Relaxed structures: Si5C

In Si5C, one C atom in 5 was replaced by B or N. All runs used one cell of 30 atoms, in which the atoms and the lattice relaxed.

B substituting for C in Si5C (I-4m2), 1 in 5, relaxed in PBEsol (VASP):
{"group": "I-4", "cell": {"a": 7.964, "c": 15.622}, "sites": [["B", "2c", 0, 0.5, 0.25], ["C", "8g", 0.0932, 0.7987, 0.7504], ["Si", "2b", 0, 0, 0.5], ["Si", "4e", 0, 0, 0.1855], ["Si", "4f", 0, 0.5, 0.5921], ["Si", "8g", 0.0964, 0.3014, 0.0023], ["Si", "8g", 0.099, 0.8014, 0.4077], ["Si", "8g", 0.1032, 0.3014, 0.6866], ["Si", "8g", 0.1042, 0.2907, 0.3138], ["Si", "8g", 0.1064, 0.801, 0.0917]]}

N substituting for C in Si5C (I-4m2), 1 in 5, relaxed in PBEsol (VASP):
{"group": "I-4", "cell": {"a": 8.021, "c": 15.229}, "sites": [["C", "8g", 0.0975, 0.7999, 0.7505], ["N", "2c", 0, 0.5, 0.25], ["Si", "2b", 0, 0, 0.5], ["Si", "4e", 0, 0, 0.1863], ["Si", "4f", 0, 0.5, 0.5929], ["Si", "8g", 0.0987, 0.7982, 0.0933], ["Si", "8g", 0.0994, 0.7989, 0.4064], ["Si", "8g", 0.1011, 0.3009, 0.6866], ["Si", "8g", 0.1012, 0.3004, 0.9995], ["Si", "8g", 0.1018, 0.2964, 0.3114]]}
